Relaxed structures: PtIrGe2

Biaxial strain was applied to PtIrGe2 in the (001) plane. Positive strain is tensile. Indices refer to the conventional cell of the ordered crystal (Pmc21). The atoms and the rest of the lattice relaxed, so that the only stress is the imposed one.

PtIrGe2 (Pmc21), relaxed in PBEsol (GPAW):
{"group": "Pmc2_1", "cell": {"a": 3.675, "b": 6.18, "c": 5.542}, "sites": [["Ge", "2a", 0, 0.3282, 0.1838], ["Ge", "2b", 0.5, 0.1547, 0.8108], ["Ir", "2a", 0, 0.0494, 0.5023], ["Pt", "2b", 0.5, 0.4443, 0.5031]]}

PtIrGe2 (Pmc21), -1.6% biaxial strain in the (001) plane, relaxed in PBEsol (GPAW):
{"group": "Pmc2_1", "cell": {"a": 3.616, "b": 6.081, "c": 5.618}, "sites": [["Ge", "2a", 0, 0.3279, 0.1826], ["Ge", "2b", 0.5, 0.1568, 0.813], ["Ir", "2a", 0, 0.0521, 0.5037], ["Pt", "2b", 0.5, 0.4422, 0.5007]]}

PtIrGe2 (Pmc21), -0.8% biaxial strain in the (001) plane, relaxed in PBEsol (GPAW):
{"group": "Pmc2_1", "cell": {"a": 3.646, "b": 6.131, "c": 5.578}, "sites": [["Ge", "2a", 0, 0.3281, 0.1832], ["Ge", "2b", 0.5, 0.1557, 0.8119], ["Ir", "2a", 0, 0.0507, 0.503], ["Pt", "2b", 0.5, 0.4432, 0.5019]]}

PtIrGe2 (Pmc21), +0.8% biaxial strain in the (001) plane, relaxed in PBEsol (GPAW):
{"group": "Pmc2_1", "cell": {"a": 3.705, "b": 6.23, "c": 5.509}, "sites": [["Ge", "2a", 0, 0.3283, 0.1847], ["Ge", "2b", 0.5, 0.1537, 0.8094], ["Ir", "2a", 0, 0.048, 0.5015], ["Pt", "2b", 0.5, 0.4456, 0.5044]]}

PtIrGe2 (Pmc21), +1.6% biaxial strain in the (001) plane, relaxed in PBEsol (GPAW):
{"group": "Pmc2_1", "cell": {"a": 3.734, "b": 6.279, "c": 5.479}, "sites": [["Ge", "2a", 0, 0.3284, 0.1858], ["Ge", "2b", 0.5, 0.1528, 0.8077], ["Ir", "2a", 0, 0.0465, 0.5008], ["Pt", "2b", 0.5, 0.447, 0.5057]]}

PtIrGe2 (Pmc21), +1.6% biaxial strain in the (001) plane, other dimensions held, relaxed in PBEsol (GPAW):
{"group": "Pmc2_1", "cell": {"a": 3.734, "b": 6.279, "c": 5.542}, "sites": [["Ge", "2a", 0, 0.3283, 0.1865], ["Ge", "2b", 0.5, 0.1528, 0.807], ["Ir", "2a", 0, 0.0461, 0.4996], ["Pt", "2b", 0.5, 0.4464, 0.507]]}
